Relaxed structures: PbCaHf2O6

Hydrostatic pressure was applied to PbCaHf2O6. The atoms and the lattice relaxed at each pressure.

PbCaHf2O6 (P4/mmm), at 1.5 GPa, relaxed in PBEsol (VASP):
{"group": "P4/mmm", "cell": {"a": 5.761, "c": 4.072}, "sites": [["Ca", "1a", 0, 0, 0], ["Hf", "2e", 0, 0.5, 0.5], ["O", "2f", 0, 0.5, 0], ["O", "4k", 0.2446, 0.2446, 0.5], ["Pb", "1c", 0.5, 0.5, 0]]}

PbCaHf2O6 (P4/mmm), at 3 GPa, relaxed in PBEsol (VASP):
{"group": "P4/mmm", "cell": {"a": 5.746, "c": 4.062}, "sites": [["Ca", "1a", 0, 0, 0], ["Hf", "2e", 0, 0.5, 0.5], ["O", "2f", 0, 0.5, 0], ["O", "4k", 0.2445, 0.2445, 0.5], ["Pb", "1c", 0.5, 0.5, 0]]}

PbCaHf2O6 (P4/mmm), at 6 GPa, relaxed in PBEsol (VASP):
{"group": "P4/mmm", "cell": {"a": 5.717, "c": 4.041}, "sites": [["Ca", "1a", 0, 0, 0], ["Hf", "2e", 0, 0.5, 0.5], ["O", "2f", 0, 0.5, 0], ["O", "4k", 0.2443, 0.2443, 0.5], ["Pb", "1c", 0.5, 0.5, 0]]}
